Relaxed structures: TiSn4S2Se8

One point defect at a time was put into TiSn4S2Se8: Se-on-S antisite (site 1 of 2); S-on-Se antisite (site 2 of 8). The perfect cell has 60 atoms. Its lattice was held, and the atoms relaxed.

A neutral Se-on-S antisite (site 1 of 2) in TiSn4S2Se8 (P3m1), 60-atom cell, relaxed in r2SCAN+D3(BJ) (doubtful: the cells may differ in a second way, such as a distortion that only some of them made, so their differences needn't come from the stated change):
{"group": "P3m1", "cell": {"a": 7.488, "c": 30.677}, "sites": [["S", "1a", 0, 0, 0.3441], ["S", "3d", 0.0003, 0.5001, 0.9568], ["S", "3d", 0.5, 0, 0.3441], ["Se", "1a", 0, 0, 0.1552], ["Se", "1a", 0, 0, 0.5451], ["Se", "1a", 0, 0, 0.7515], ["Se", "1a", 0, 0, 0.9517], ["Se", "1b", "1/3", "2/3", 0.0559], ["Se", "1b", "1/3", "2/3", 0.2484], ["Se", "1b", "1/3", "2/3", 0.443], ["Se", "1b", "1/3", "2/3", 0.6493], ["Se", "1b", "1/3", "2/3", 0.8557], ["Se", "3d", 0.0009, 0.5005, 0.7512], ["Se", "3d", 0.3316, 0.1658, 0.2481], ["Se", "3d", 0.3331, 0.1665, 0.0557], ["Se", "3d", 0.3333, 0.1666, 0.6494], ["Se", "3d", 0.3333, 0.1666, 0.443], ["Se", "3d", 0.3348, 0.1674, 0.8554], ["Se", "3d", 0.5, 0.0001, 0.5451], ["Se", "3d", 0.5008, 0.0015, 0.1547], ["Sn", "1c", "2/3", "1/3", 0.0038], ["Sn", "1c", "2/3", "1/3", 0.3911], ["Sn", "1c", "2/3", "1/3", 0.5973], ["Sn", "1c", "2/3", "1/3", 0.803], ["Sn", "3d", 0.1667, 0.3333, 0.5973], ["Sn", "3d", 0.1667, 0.3334, 0.3911], ["Sn", "3d", 0.1667, 0.3335, 0.8036], ["Sn", "3d", 0.1676, 0.3352, 0.0038], ["Ti", "1c", "2/3", "1/3", 0.2062], ["Ti", "3d", 0.1699, 0.3398, 0.2]]}

A neutral Se-on-S antisite (site 1 of 2) in TiSn4S2Se8 (P3m1), 60-atom cell, relaxed in rVV10 (doubtful: the cells may differ in a second way, such as a distortion that only some of them made, so their differences needn't come from the stated change):
{"group": "P3m1", "cell": {"a": 7.667, "c": 30.134}, "sites": [["S", "1a", 0, 0, 0.3425], ["S", "3d", 0.5, 0.0001, 0.3425], ["S", "3d", 0.5001, 0.0001, 0.9541], ["Se", "1a", 0, 0, 0.1551], ["Se", "1a", 0, 0, 0.543], ["Se", "1a", 0, 0, 0.7497], ["Se", "1a", 0, 0, 0.9484], ["Se", "1b", "1/3", "2/3", 0.0571], ["Se", "1b", "1/3", "2/3", 0.25], ["Se", "1b", "1/3", "2/3", 0.4455], ["Se", "1b", "1/3", "2/3", 0.6517], ["Se", "1b", "1/3", "2/3", 0.8584], ["Se", "3d", 0.002, 0.501, 0.7492], ["Se", "3d", 0.3323, 0.1661, 0.249], ["Se", "3d", 0.3327, 0.1663, 0.0571], ["Se", "3d", 0.3331, 0.1666, 0.4454], ["Se", "3d", 0.3332, 0.1666, 0.6518], ["Se", "3d", 0.3362, 0.1681, 0.8579], ["Se", "3d", 0.5001, 0.0002, 0.1534], ["Se", "3d", 0.5001, 0.0002, 0.543], ["Sn", "1c", "2/3", "1/3", 0.0032], ["Sn", "1c", "2/3", "1/3", 0.3914], ["Sn", "1c", "2/3", "1/3", 0.5975], ["Sn", "1c", "2/3", "1/3", 0.8026], ["Sn", "3d", "1/6", "1/3", 0.5974], ["Sn", "3d", 0.1667, 0.3334, 0.8041], ["Sn", "3d", 0.1668, 0.3335, 0.3914], ["Sn", "3d", 0.1677, 0.3353, 0.0029], ["Ti", "1c", "2/3", "1/3", 0.2089], ["Ti", "3d", 0.1724, 0.3449, 0.1991]]}

A neutral S-on-Se antisite (site 2 of 8) in TiSn4S2Se8 (P3m1), 60-atom cell, relaxed in r2SCAN+D3(BJ) (doubtful: the cells may differ in a second way, such as a distortion that only some of them made, so their differences needn't come from the stated change):
{"group": "P3m1", "cell": {"a": 7.488, "c": 30.677}, "sites": [["S", "1a", 0, 0, 0.6454], ["S", "1c", "2/3", "1/3", 0.3444], ["S", "1c", "2/3", "1/3", 0.9555], ["S", "3d", 0.1667, 0.3334, 0.3444], ["S", "3d", 0.1667, 0.3334, 0.9555], ["Se", "1a", 0, 0, 0.0544], ["Se", "1a", 0, 0, 0.2479], ["Se", "1a", 0, 0, 0.4433], ["Se", "1a", 0, 0, 0.856], ["Se", "1c", "2/3", "1/3", 0.1546], ["Se", "1c", "2/3", "1/3", 0.5466], ["Se", "1c", "2/3", "1/3", 0.7518], ["Se", "3d", 0.0006, 0.5003, 0.8558], ["Se", "3d", 0.0009, 0.5004, 0.6506], ["Se", "3d", 0.1662, 0.3324, 0.7516], ["Se", "3d", 0.1666, 0.3332, 0.5463], ["Se", "3d", 0.1674, 0.3348, 0.1542], ["Se", "3d", 0.5, 0.0001, 0.4433], ["Se", "3d", 0.5001, 0.0002, 0.0544], ["Se", "3d", 0.5008, 0.0017, 0.2476], ["Sn", "1b", "1/3", "2/3", 0.0026], ["Sn", "1b", "1/3", "2/3", 0.3914], ["Sn", "1b", "1/3", "2/3", 0.5982], ["Sn", "1b", "1/3", "2/3", 0.8035], ["Sn", "3d", 0.3315, 0.1657, 0.5986], ["Sn", "3d", 0.3332, 0.1666, 0.8039], ["Sn", "3d", 0.3333, 0.1666, 0.3914], ["Sn", "3d", 0.3333, 0.1667, 0.0025], ["Ti", "1b", "1/3", "2/3", 0.2056], ["Ti", "3d", 0.3271, 0.1635, 0.1995]]}

A neutral S-on-Se antisite (site 2 of 8) in TiSn4S2Se8 (P3m1), 60-atom cell, relaxed in rVV10 (doubtful: the cells may differ in a second way, such as a distortion that only some of them made, so their differences needn't come from the stated change):
{"group": "P3m1", "cell": {"a": 7.667, "c": 30.134}, "sites": [["S", "1a", 0, 0, 0.6476], ["S", "1c", "2/3", "1/3", 0.3428], ["S", "1c", "2/3", "1/3", 0.9525], ["S", "3d", 0.1667, 0.3334, 0.3429], ["S", "3d", 0.1669, 0.3338, 0.9526], ["Se", "1a", 0, 0, 0.0555], ["Se", "1a", 0, 0, 0.2495], ["Se", "1a", 0, 0, 0.4459], ["Se", "1a", 0, 0, 0.8585], ["Se", "1c", "2/3", "1/3", 0.1546], ["Se", "1c", "2/3", "1/3", 0.5448], ["Se", "1c", "2/3", "1/3", 0.7497], ["Se", "3d", 0.0013, 0.5006, 0.6532], ["Se", "3d", 0.0014, 0.5007, 0.858], ["Se", "3d", 0.1656, 0.3311, 0.7494], ["Se", "3d", 0.1665, 0.3329, 0.5444], ["Se", "3d", 0.1668, 0.3335, 0.1529], ["Se", "3d", 0.5001, 0.0003, 0.4459], ["Se", "3d", 0.5003, 0.0007, 0.0556], ["Se", "3d", 0.5006, 0.0011, 0.2485], ["Sn", "1b", "1/3", "2/3", 0.0017], ["Sn", "1b", "1/3", "2/3", 0.3918], ["Sn", "1b", "1/3", "2/3", 0.5985], ["Sn", "1b", "1/3", "2/3", 0.8031], ["Sn", "3d", 0.3314, 0.1657, 0.599], ["Sn", "3d", 0.3332, 0.1666, 0.3917], ["Sn", "3d", 0.3332, 0.1666, 0.8042], ["Sn", "3d", 0.3333, 0.1667, 0.0014], ["Ti", "1b", "1/3", "2/3", 0.2085], ["Ti", "3d", 0.3217, 0.1609, 0.1986]]}
